Relaxed structures: TaMoS4

In TaMoS4, every S atom was replaced by O, Se or Te. Each began in the structure of TaMoS4, and the atoms and the lattice relaxed within its symmetry.

TaMoS4 (Pm), relaxed in rev-vdW-DF2 (VASP):
{"group": "Pm", "cell": {"a": 5.646, "b": 3.253, "c": 6.302, "beta": 107.57}, "sites": [["Mo", "1a", 0.9988, 0, 0.0007], ["S", "1a", 0.5822, 0, 0.7392], ["S", "1a", 0.7585, 0, 0.2617], ["S", "1b", 0.0763, 0.5, 0.7435], ["S", "1b", 0.2493, 0.5, 0.2577], ["Ta", "1b", 0.5028, 0.5, 0.0012]]}

TaMoS4 (Pm), relaxed in vdW-DF-cx (SIESTA):
{"group": "Pm", "cell": {"a": 5.618, "b": 3.239, "c": 6.202, "beta": 107.69}, "sites": [["Mo", "1a", 0.9996, 0, 0.0007], ["S", "1a", 0.5804, 0, 0.7343], ["S", "1a", 0.7592, 0, 0.2666], ["S", "1b", 0.0753, 0.5, 0.7376], ["S", "1b", 0.2517, 0.5, 0.2635], ["Ta", "1b", 0.5018, 0.5, 0.0012]]}

TaMoTe4 (Pm), relaxed in vdW-DF-cx (SIESTA):
{"group": "Pm", "cell": {"a": 6.261, "b": 3.611, "c": 7.076, "beta": 107.24}, "sites": [["Mo", "1a", 0.9947, 0, 0.0005], ["Ta", "1b", 0.5064, 0.5, 0.0014], ["Te", "1a", 0.5771, 0, 0.7253], ["Te", "1a", 0.762, 0, 0.2752], ["Te", "1b", 0.0756, 0.5, 0.7359], ["Te", "1b", 0.2522, 0.5, 0.2657]]}

TaMoSe4 (Pm), held on the lattice of TaMoS4, relaxed in rev-vdW-DF2 (VASP):
{"group": "Pm", "cell": {"a": 5.646, "b": 3.253, "c": 6.303, "beta": 107.57}, "sites": [["Mo", "1a", 0.9984, 0, 0.0008], ["Se", "1a", 0.5733, 0, 0.715], ["Se", "1a", 0.766, 0, 0.2854], ["Se", "1b", 0.0699, 0.5, 0.7217], ["Se", "1b", 0.2577, 0.5, 0.2798], ["Ta", "1b", 0.5028, 0.5, 0.0014]]}
